Relaxed structures: CoPtPd2Si4

A uniaxial stress strained CoPtPd2Si4 along [010]. Positive strain is tensile. Indices refer to the conventional cell of the ordered crystal (Pm). The atoms and the rest of the lattice relaxed, so that the only stress is the imposed one.

CoPtPd2Si4 (Pm), -2% uniaxial strain along [010], relaxed in PBEsol (VASP):
{"group": "Pm", "cell": {"a": 5.449, "b": 3.364, "c": 6.007, "beta": 90.35}, "sites": [["Co", "1a", 0.0052, 0, 0.8059], ["Pd", "1b", 0.4993, 0.5, 0.3039], ["Pd", "1b", 0.9956, 0.5, 0.1881], ["Pt", "1a", 0.5074, 0, 0.6923], ["Si", "1a", 0.1665, 0, 0.4409], ["Si", "1a", 0.6886, 0, 0.0642], ["Si", "1b", 0.3, 0.5, 0.913], ["Si", "1b", 0.8375, 0.5, 0.5916]]}

CoPtPd2Si4 (Pm), -1% uniaxial strain along [010], relaxed in PBEsol (VASP):
{"group": "Pm", "cell": {"a": 5.425, "b": 3.398, "c": 5.983, "beta": 90.34}, "sites": [["Co", "1a", 0.0053, 0, 0.8054], ["Pd", "1b", 0.4991, 0.5, 0.3047], ["Pd", "1b", 0.9954, 0.5, 0.1875], ["Pt", "1a", 0.5075, 0, 0.6928], ["Si", "1a", 0.166, 0, 0.4391], ["Si", "1a", 0.6887, 0, 0.0662], ["Si", "1b", 0.3001, 0.5, 0.9112], ["Si", "1b", 0.8378, 0.5, 0.5931]]}

CoPtPd2Si4 (Pm), +1% uniaxial strain along [010], relaxed in PBEsol (VASP):
{"group": "Pm", "cell": {"a": 5.379, "b": 3.467, "c": 5.936, "beta": 90.31}, "sites": [["Co", "1a", 0.0056, 0, 0.8044], ["Pd", "1b", 0.4989, 0.5, 0.3062], ["Pd", "1b", 0.9952, 0.5, 0.1866], ["Pt", "1a", 0.5074, 0, 0.6939], ["Si", "1a", 0.1653, 0, 0.4354], ["Si", "1a", 0.6887, 0, 0.0702], ["Si", "1b", 0.3006, 0.5, 0.9074], ["Si", "1b", 0.8384, 0.5, 0.596]]}

CoPtPd2Si4 (Pm), +2% uniaxial strain along [010], relaxed in PBEsol (VASP):
{"group": "Pm", "cell": {"a": 5.359, "b": 3.501, "c": 5.912, "beta": 90.29}, "sites": [["Co", "1a", 0.0056, 0, 0.8039], ["Pd", "1b", 0.4987, 0.5, 0.3069], ["Pd", "1b", 0.995, 0.5, 0.1861], ["Pt", "1a", 0.5074, 0, 0.6944], ["Si", "1a", 0.1651, 0, 0.4335], ["Si", "1a", 0.6888, 0, 0.0723], ["Si", "1b", 0.3009, 0.5, 0.9054], ["Si", "1b", 0.8385, 0.5, 0.5975]]}

CoPtPd2Si4 (Pm), +2% uniaxial strain along [010], other dimensions held, relaxed in PBEsol (VASP):
{"group": "Pm", "cell": {"a": 5.402, "b": 3.501, "c": 5.96, "beta": 90.33}, "sites": [["Co", "1a", 0.0046, 0, 0.8033], ["Pd", "1b", 0.5, 0.5, 0.3062], ["Pd", "1b", 0.9961, 0.5, 0.1868], ["Pt", "1a", 0.5063, 0, 0.6951], ["Si", "1a", 0.166, 0, 0.4348], ["Si", "1a", 0.6899, 0, 0.071], ["Si", "1b", 0.2999, 0.5, 0.9063], ["Si", "1b", 0.8372, 0.5, 0.5965]]}
